Relaxed structures: Sr12Cd8GeP15

A second Ge atom was put on P sites at different distances from the first, in Ge-doped Sr3Cd2P4. All runs used one cell of 36 atoms, in which the atoms and the lattice relaxed.

Sr12Cd8GeP15 (Cm), spin-polarized, relaxed in r2SCAN:
{"group": "Cm", "cell": {"a": 13.912, "b": 8.687, "c": 16.148, "beta": 112.36}, "sites": [["Cd", "2a", 0.0123, 0, 0.3319], ["Cd", "2a", 0.0142, 0.5, 0.3318], ["Cd", "2a", 0.4843, 0.5, 0.6665], ["Cd", "2a", 0.4874, 0, 0.6697], ["Cd", "4b", 0.0151, 0.2491, 0.8318], ["Cd", "4b", 0.4844, 0.2489, 0.1678], ["Ge", "2a", 0.3345, 0.5, 0.4996], ["P", "2a", 0.0997, 0, 0.2061], ["P", "2a", 0.101, 0.5, 0.2059], ["P", "2a", 0.1636, 0.5, 0.4955], ["P", "2a", 0.1674, 0, 0.4966], ["P", "2a", 0.3316, 0, 0.5045], ["P", "2a", 0.3995, 0, 0.794], ["P", "2a", 0.3999, 0.5, 0.7959], ["P", "4b", 0.1031, 0.2505, 0.7091], ["P", "4b", 0.1675, 0.2499, 0.9968], ["P", "4b", 0.3325, 0.2495, 0.0037], ["P", "4b", 0.3984, 0.2493, 0.2921], ["Sr", "2a", 0.0002, 0, 0.0004], ["Sr", "2a", 0.2155, 0, 0.8576], ["Sr", "2a", 0.2166, 0.5, 0.8586], ["Sr", "2a", 0.2839, 0, 0.1418], ["Sr", "2a", 0.2843, 0.5, 0.1419], ["Sr", "2a", 0.5, 0, 0.9998], ["Sr", "4b", 0.0021, 0.2534, 0.5007], ["Sr", "4b", 0.2138, 0.2467, 0.3534], ["Sr", "4b", 0.2851, 0.2502, 0.6455]]}

Sr12Cd8GeP15 (Cm), spin-polarized, relaxed in PBEsol:
{"group": "Cm", "cell": {"a": 13.718, "b": 8.586, "c": 15.917, "beta": 112.19}, "sites": [["Cd", "2a", 0.012, 0, 0.3327], ["Cd", "2a", 0.014, 0.5, 0.3322], ["Cd", "2a", 0.4852, 0.5, 0.6662], ["Cd", "2a", 0.4874, 0, 0.6693], ["Cd", "4b", 0.015, 0.2492, 0.8321], ["Cd", "4b", 0.4845, 0.2487, 0.1675], ["Ge", "2a", 0.3356, 0.5, 0.498], ["P", "2a", 0.1003, 0, 0.2062], ["P", "2a", 0.1022, 0.5, 0.2061], ["P", "2a", 0.1629, 0.5, 0.4962], ["P", "2a", 0.1668, 0, 0.4974], ["P", "2a", 0.3325, 0, 0.504], ["P", "2a", 0.3984, 0, 0.7939], ["P", "2a", 0.3988, 0.5, 0.7955], ["P", "4b", 0.1046, 0.2506, 0.7093], ["P", "4b", 0.167, 0.2499, 0.9975], ["P", "4b", 0.3329, 0.2495, 0.0029], ["P", "4b", 0.3969, 0.2494, 0.292], ["Sr", "2a", 0, 0.5, 0.9998], ["Sr", "2a", 0.0002, 0, 0.0003], ["Sr", "2a", 0.2142, 0, 0.8574], ["Sr", "2a", 0.2154, 0.5, 0.8583], ["Sr", "2a", 0.285, 0, 0.1422], ["Sr", "2a", 0.2858, 0.5, 0.1421], ["Sr", "4b", 0.0021, 0.254, 0.5009], ["Sr", "4b", 0.2123, 0.2464, 0.3542], ["Sr", "4b", 0.2864, 0.2503, 0.6446]]}

Sr6Cd4GeP7 (C2/m), close pair, relaxed in r2SCAN:
{"group": "C2/m", "cell": {"a": 14.007, "b": 8.666, "c": 16.224, "beta": 112.44}, "sites": [["Cd", "4i", 0.2347, 0.5, 0.6682], ["Cd", "4i", 0.2381, 0, 0.6698], ["Cd", "8j", 0.2331, 0.2481, 0.1671], ["Ge", "4i", 0.0848, 0.5, 0.5025], ["P", "4i", 0.0809, 0, 0.504], ["P", "4i", 0.1501, 0.5, 0.7971], ["P", "4i", 0.1513, 0, 0.7951], ["P", "8j", 0.0825, 0.2496, 0.0036], ["P", "8j", 0.1478, 0.2496, 0.2907], ["Sr", "4f", 0.25, 0.25, 0.5], ["Sr", "4i", 0.0329, 0.5, 0.1399], ["Sr", "4i", 0.0332, 0, 0.1402], ["Sr", "4i", 0.2499, 0, 0.9995], ["Sr", "8j", 0.0364, 0.2464, 0.6519]]}

Sr6Cd4GeP7 (C2/m), close pair, relaxed in PBEsol:
{"group": "C2/m", "cell": {"a": 13.833, "b": 8.561, "c": 15.989, "beta": 112.28}, "sites": [["Cd", "4i", 0.2356, 0.5, 0.1681], ["Cd", "4i", 0.2382, 0, 0.1691], ["Cd", "8j", 0.2331, 0.248, 0.6669], ["Ge", "4i", 0.0859, 0.5, 0.0013], ["P", "4i", 0.0815, 0, 0.0034], ["P", "4i", 0.1489, 0.5, 0.2967], ["P", "4i", 0.1507, 0, 0.295], ["P", "8j", 0.0828, 0.2496, 0.5029], ["P", "8j", 0.1463, 0.2497, 0.7906], ["Sr", "4e", 0.25, 0.25, 0], ["Sr", "4i", 0.0341, 0.5, 0.6403], ["Sr", "4i", 0.0342, 0, 0.6407], ["Sr", "4i", 0.2499, 0, 0.4995], ["Sr", "8j", 0.0378, 0.2463, 0.1509]]}

Sr6Cd4GeP7 (P1), middle pair, relaxed in r2SCAN:
36
Lattice="2.6622 -4.3352 -6.4954 2.6439 4.3106 -6.4857 13.5684 4.302 6.4763" pbc="T T T"
Sr 6.129 -0.016 -9.317
P 3.641 -2.185 -8.674
P 3.636 2.138 -8.67
P 7.936 2.147 -7.837
Cd 5.486 -2.189 -6.706
Cd 5.475 2.15 -6.706
Sr 10.779 2.108 -6.536
Cd 7.931 -0.013 -6.338
Cd 7.971 4.314 -6.297
P 5.454 -0.021 -5.207
P 13.597 2.111 -5.229
P 5.428 4.302 -5.206
Ge 9.879 4.262 -4.363
P 9.756 -0.011 -4.335
Sr 7.257 -2.181 -3.715
Sr 7.24 2.132 -3.715
Sr 15.431 4.258 -3.679
Sr 3.482 -0.01 -2.812
Sr 11.644 2.104 -2.776
Sr 11.535 6.514 -2.697
P 9.079 -0.012 -2.214
P 9.073 4.336 -2.178
P 5.265 2.165 -1.358
P 13.461 -0.026 -1.308
P 13.445 4.283 -1.309
Cd 10.919 0.026 -0.16
Cd 10.911 4.25 -0.19
Sr 8.085 2.195 -0.065
Sr 16.222 -0.03 -0.021
Sr 16.215 4.277 -0.013
Cd 13.395 6.445 0.179
Cd 13.345 2.127 0.256
Ge 10.874 2.138 1.426
P 15.301 2.131 2.177
P 15.259 6.449 2.169
Sr 12.782 4.304 2.809

Sr6Cd4GeP7 (P1), middle pair, relaxed in PBEsol:
36
Lattice="2.6171 -4.2826 -6.4135 2.601 4.2616 -6.4054 13.3735 4.2534 6.4066" pbc="T T T"
Sr 6.024 -0.011 -9.185
P 3.565 -2.158 -8.558
P 3.554 2.116 -8.555
P 7.815 2.122 -7.756
Cd 5.393 -2.159 -6.617
Cd 5.382 2.127 -6.618
Sr 10.613 2.075 -6.455
Cd 7.814 -0.011 -6.256
Cd 7.859 4.264 -6.231
P 5.365 -0.017 -5.123
P 13.385 2.091 -5.141
P 5.349 4.255 -5.123
P 9.625 -0.011 -4.277
Ge 9.771 4.226 -4.321
Sr 7.167 -2.154 -3.68
Sr 7.156 2.114 -3.682
Sr 15.216 4.207 -3.642
Sr 3.418 -0.009 -2.761
Sr 11.453 2.077 -2.722
Sr 11.33 6.438 -2.629
P 8.924 -0.007 -2.164
P 8.933 4.27 -2.135
P 5.188 2.141 -1.358
P 13.26 -0.021 -1.292
P 13.249 4.238 -1.308
Cd 10.752 4.2 -0.178
Cd 10.748 0.027 -0.147
Sr 7.96 2.178 -0.064
Sr 15.984 -0.025 -0.007
Sr 15.977 4.231 -0.003
Cd 13.205 6.37 0.186
Cd 13.155 2.112 0.257
Ge 10.7 2.116 1.454
P 15.052 6.379 2.146
P 15.084 2.111 2.153
Sr 12.603 4.264 2.773

Sr6Cd4GeP7 (Cm), far pair, relaxed in r2SCAN:
{"group": "Cm", "cell": {"a": 13.974, "b": 8.658, "c": 16.249, "beta": 112.3}, "sites": [["Cd", "2a", 0.0134, 0, 0.3313], ["Cd", "2a", 0.0152, 0.5, 0.331], ["Cd", "2a", 0.4825, 0, 0.6715], ["Cd", "2a", 0.4854, 0.5, 0.6673], ["Cd", "4b", 0.0144, 0.2538, 0.8323], ["Cd", "4b", 0.4852, 0.2493, 0.1687], ["Ge", "2a", 0.3354, 0.5, 0.5002], ["Ge", "2a", 0.3917, 0, 0.7936], ["P", "2a", 0.1006, 0, 0.2055], ["P", "2a", 0.1021, 0.5, 0.2065], ["P", "2a", 0.1648, 0.5, 0.4934], ["P", "2a", 0.1677, 0, 0.4939], ["P", "2a", 0.3303, 0, 0.5012], ["P", "2a", 0.4038, 0.5, 0.7974], ["P", "4b", 0.1025, 0.2507, 0.7076], ["P", "4b", 0.1694, 0.2501, 0.9964], ["P", "4b", 0.3338, 0.2505, 0.0062], ["P", "4b", 0.3995, 0.2493, 0.2925], ["Sr", "2a", 0, 0, 0.0006], ["Sr", "2a", 0.0006, 0.5, 0.0022], ["Sr", "2a", 0.2096, 0, 0.8613], ["Sr", "2a", 0.215, 0.5, 0.8584], ["Sr", "2a", 0.2847, 0, 0.143], ["Sr", "2a", 0.2849, 0.5, 0.1428], ["Sr", "4b", 0.0028, 0.2544, 0.5008], ["Sr", "4b", 0.2149, 0.2466, 0.352], ["Sr", "4b", 0.2837, 0.252, 0.643]]}

Sr6Cd4GeP7 (Cm), far pair, relaxed in PBEsol:
{"group": "Cm", "cell": {"a": 13.803, "b": 8.552, "c": 16.014, "beta": 112.19}, "sites": [["Cd", "2a", 0.0133, 0, 0.3318], ["Cd", "2a", 0.015, 0.5, 0.3311], ["Cd", "2a", 0.4826, 0, 0.6712], ["Cd", "2a", 0.4864, 0.5, 0.6672], ["Cd", "4b", 0.0144, 0.254, 0.8324], ["Cd", "4b", 0.4851, 0.2491, 0.1683], ["Ge", "2a", 0.3365, 0.5, 0.4987], ["Ge", "2a", 0.3891, 0, 0.7935], ["P", "2a", 0.1014, 0, 0.2057], ["P", "2a", 0.1034, 0.5, 0.2068], ["P", "2a", 0.1646, 0.5, 0.4939], ["P", "2a", 0.1675, 0, 0.4949], ["P", "2a", 0.3312, 0, 0.501], ["P", "2a", 0.4027, 0.5, 0.7968], ["P", "4b", 0.104, 0.2508, 0.708], ["P", "4b", 0.1685, 0.2507, 0.9969], ["P", "4b", 0.334, 0.2503, 0.0051], ["P", "4b", 0.3981, 0.2494, 0.2925], ["Sr", "2a", 0.0008, 0.5, 0.0026], ["Sr", "2a", 0.208, 0, 0.8621], ["Sr", "2a", 0.2143, 0.5, 0.8586], ["Sr", "2a", 0.2855, 0, 0.1428], ["Sr", "2a", 0.2862, 0.5, 0.1428], ["Sr", "2a", 0.5, 0.5, 0.0006], ["Sr", "4b", 0.0033, 0.2551, 0.5009], ["Sr", "4b", 0.2135, 0.2462, 0.3525], ["Sr", "4b", 0.2849, 0.2528, 0.6423]]}
